Relaxed structures: LaYAl2O6

A uniaxial stress strained LaYAl2O6 along [0001]. Positive strain is tensile. The atoms and the rest of the lattice relaxed, so that the only stress is the imposed one.

LaYAl2O6 (R32), -2% uniaxial strain along [0001], relaxed in r2SCAN (VASP):
{"group": "R32", "cell": {"a": 5.337, "c": 12.641}, "sites": [["Al", "6c", 0, 0, 0.2503], ["La", "3a", 0, 0, 0], ["O", "9d", 0, 0.5482, 0], ["O", "9e", 0, 0.4313, 0.5], ["Y", "3b", 0, 0, 0.5]]}

LaYAl2O6 (R32), -1% uniaxial strain along [0001], relaxed in r2SCAN (VASP):
{"group": "R32", "cell": {"a": 5.327, "c": 12.77}, "sites": [["Al", "6c", 0, 0, 0.2503], ["La", "3a", 0, 0, 0], ["O", "9d", 0, 0.5474, 0], ["O", "9e", 0, 0.4316, 0.5], ["Y", "3b", 0, 0, 0.5]]}

LaYAl2O6 (R32), +1% uniaxial strain along [0001], relaxed in r2SCAN (VASP):
{"group": "R32", "cell": {"a": 5.307, "c": 13.028}, "sites": [["Al", "6c", 0, 0, 0.2498], ["La", "3b", 0, 0, 0.5], ["O", "9d", 0, 0.4319, 0], ["O", "9e", 0, 0.546, 0.5], ["Y", "3a", 0, 0, 0]]}

LaYAl2O6 (R32), +2% uniaxial strain along [0001], relaxed in r2SCAN (VASP):
{"group": "R32", "cell": {"a": 5.299, "c": 13.157}, "sites": [["Al", "6c", 0, 0, 0.2502], ["La", "3a", 0, 0, 0], ["O", "9d", 0, 0.5454, 0], ["O", "9e", 0, 0.432, 0.5], ["Y", "3b", 0, 0, 0.5]]}

LaYAl2O6 (R32), +2% uniaxial strain along [0001], relaxed in PBE (Quantum ESPRESSO):
{"group": "R32", "cell": {"a": 5.352, "c": 13.279}, "sites": [["Al", "6c", 0, 0, 0.2497], ["La", "3b", 0, 0, 0.5], ["O", "9d", 0, 0.4265, 0], ["O", "9e", 0, 0.5502, 0.5], ["Y", "3a", 0, 0, 0]]}

LaYAl2O6 (R32), +2% uniaxial strain along [0001], other dimensions held, relaxed in r2SCAN (VASP):
{"group": "R32", "cell": {"a": 5.317, "c": 13.157}, "sites": [["Al", "6c", 0, 0, 0.2503], ["La", "3a", 0, 0, 0], ["O", "9d", 0, 0.5463, 0], ["O", "9e", 0, 0.4312, 0.5], ["Y", "3b", 0, 0, 0.5]]}

LaYAl2O6 (R32), +2% uniaxial strain along [0001], other dimensions held, relaxed in PBE (Quantum ESPRESSO):
{"group": "R32", "cell": {"a": 5.37, "c": 13.279}, "sites": [["Al", "6c", 0, 0, 0.2503], ["La", "3a", 0, 0, 0], ["O", "9d", 0, 0.5511, 0], ["O", "9e", 0, 0.4258, 0.5], ["Y", "3b", 0, 0, 0.5]]}
